Relaxed structures: TiIrAl2

Films of TiIrAl2 with (100) faces were cut to different thicknesses. Each has the bulk's composition, and bare surfaces. The in-plane lattice was held at the bulk's, and all atoms relaxed.

TiIrAl2 (I-4m2), relaxed in r2SCAN:
{"group": "I-4m2", "cell": {"a": 3.903, "c": 7.709}, "sites": [["Al", "2b", 0, 0, 0.5], ["Al", "2d", 0, 0.5, 0.75], ["Ir", "2c", 0, 0.5, 0.25], ["Ti", "2a", 0, 0, 0]]}

The (100) surface of TiIrAl2 (I-4m2), 5.8 Å film, relaxed in r2SCAN:
12
Lattice="7.7093 0 0 0 3.9028 0 0 0 16.8861" pbc="T T F"
Ti 3.988 1.951 6.387
Al 1.934 0 6.503
Al 7.581 1.951 6.481
Ir 5.696 0 6.723
Al 3.837 0 8.443
Ti 7.696 0 8.443
Ir 2.151 1.951 8.443
Al 5.738 1.951 8.443
Ir 5.696 0 10.163
Al 1.934 0 10.383
Al 7.581 1.951 10.405
Ti 3.988 1.951 10.499

The (100) surface of TiIrAl2 (I-4m2), 5.8 Å film, relaxed in PBEsol:
12
Lattice="7.7008 0 0 0 3.8852 0 0 0 16.8861" pbc="T T F"
Ti 3.98 1.943 6.409
Al 1.933 0 6.497
Al 7.568 1.943 6.476
Ir 5.688 0 6.73
Al 3.829 0 8.443
Ti 7.698 0 8.443
Ir 2.15 1.943 8.443
Al 5.742 1.943 8.443
Ir 5.688 0 10.156
Al 1.933 0 10.389
Al 7.568 1.943 10.41
Ti 3.98 1.943 10.477

The (100) surface of TiIrAl2 (I-4m2), 7.8 Å film, relaxed in r2SCAN:
16
Lattice="7.7093 0 0 0 3.9028 0 0 0 18.8292" pbc="T T F"
Al 7.375 1.951 6.404
Al 2.03 0 6.466
Ti 4.049 1.951 6.46
Ir 5.743 0 6.772
Ir 2.011 1.951 8.203
Ti 7.669 0 8.365
Al 3.902 0 8.496
Al 5.766 1.951 8.664
Al 1.912 0 10.165
Al 0.047 1.951 10.333
Ti 3.815 1.951 10.464
Ir 5.865 0 10.626
Ir 1.888 1.951 12.057
Ti 0.195 0 12.369
Al 3.521 0 12.425
Al 5.885 1.951 12.363

The (100) surface of TiIrAl2 (I-4m2), 7.8 Å film, relaxed in PBEsol:
16
Lattice="7.7008 0 0 0 3.8852 0 0 0 18.8292" pbc="T T F"
Al 7.389 1.943 6.405
Al 2.016 0 6.456
Ti 4.031 1.943 6.498
Ir 5.736 0 6.783
Ir 2.013 1.943 8.211
Ti 7.665 0 8.367
Al 3.892 0 8.505
Al 5.762 1.943 8.662
Al 1.912 0 10.167
Al 0.042 1.943 10.324
Ti 3.814 1.943 10.462
Ir 5.864 0 10.618
Ir 1.885 1.943 12.047
Ti 0.181 0 12.331
Al 3.539 0 12.424
Al 5.866 1.943 12.374

The (100) surface of TiIrAl2 (I-4m2), 9.7 Å film, relaxed in r2SCAN:
20
Lattice="7.7093 0 0 0 3.9028 0 0 0 20.7722" pbc="T T F"
Ti 4.052 1.951 6.444
Al 7.372 1.951 6.375
Al 2.013 0 6.457
Ir 5.755 0 6.748
Ir 1.978 1.951 8.287
Ti 0.014 0 8.391
Al 3.854 0 8.468
Al 5.776 1.951 8.598
Al 1.911 0 10.386
Ir 5.845 0 10.386
Al 0.101 1.951 10.386
Ti 3.755 1.951 10.386
Al 5.776 1.951 12.174
Al 3.854 0 12.304
Ti 0.014 0 12.381
Ir 1.978 1.951 12.485
Ir 5.755 0 14.025
Al 2.013 0 14.316
Ti 4.052 1.951 14.328
Al 7.372 1.951 14.397

The (100) surface of TiIrAl2 (I-4m2), 9.7 Å film, relaxed in PBEsol:
20
Lattice="7.7008 0 0 0 3.8852 0 0 0 20.7722" pbc="T T F"
Al 7.383 1.943 6.377
Al 2.002 0 6.456
Ti 4.032 1.943 6.487
Ir 5.748 0 6.759
Ir 1.976 1.943 8.295
Ti 0.013 0 8.395
Al 3.847 0 8.482
Al 5.773 1.943 8.601
Al 1.908 0 10.386
Ir 5.849 0 10.386
Al 0.1 1.943 10.386
Ti 3.753 1.943 10.386
Al 5.773 1.943 12.171
Al 3.847 0 12.29
Ti 0.013 0 12.377
Ir 1.976 1.943 12.477
Ir 5.748 0 14.013
Al 2.002 0 14.316
Ti 4.032 1.943 14.285
Al 7.383 1.943 14.395

The (100) surface of TiIrAl2 (I-4m2), 11.7 Å film, relaxed in r2SCAN:
24
Lattice="7.7093 0 0 0 3.9028 0 0 0 22.7153" pbc="T T F"
Al 2.004 0 6.432
Ti 4.043 1.951 6.449
Al 7.39 1.951 6.381
Ir 5.751 0 6.753
Ir 2.006 1.951 8.255
Ti 0.015 0 8.37
Al 3.853 0 8.456
Al 5.772 1.951 8.591
Al 1.924 0 10.312
Al 0.043 1.951 10.349
Ti 3.819 1.951 10.418
Ir 5.78 0 10.474
Ir 1.926 1.951 12.241
Ti 7.674 0 12.298
Al 3.898 0 12.367
Al 5.779 1.951 12.403
Al 1.917 0 14.124
Ti 3.869 1.951 14.345
Al 7.708 1.951 14.26
Ir 5.861 0 14.46
Ir 1.897 1.951 15.962
Ti 0.188 0 16.266
Al 3.536 0 16.334
Al 5.858 1.951 16.283

The (100) surface of TiIrAl2 (I-4m2), 11.7 Å film, relaxed in PBEsol:
24
Lattice="7.7008 0 0 0 3.8852 0 0 0 22.7153" pbc="T T F"
Al 1.99 0 6.434
Al 7.406 1.943 6.387
Ti 4.022 1.943 6.492
Ir 5.744 0 6.767
Ir 2.013 1.943 8.272
Ti 0.013 0 8.38
Al 3.848 0 8.471
Al 5.77 1.943 8.596
Al 1.92 0 10.315
Al 0.039 1.943 10.348
Ti 3.82 1.943 10.423
Ir 5.768 0 10.478
Ir 1.918 1.943 12.238
Ti 7.671 0 12.292
Al 3.889 0 12.367
Al 5.771 1.943 12.4
Al 1.92 0 14.119
Al 7.699 1.943 14.244
Ti 3.864 1.943 14.335
Ir 5.864 0 14.443
Ir 1.894 1.943 15.948
Ti 0.172 0 16.223
Al 3.556 0 16.329
Al 5.84 1.943 16.281
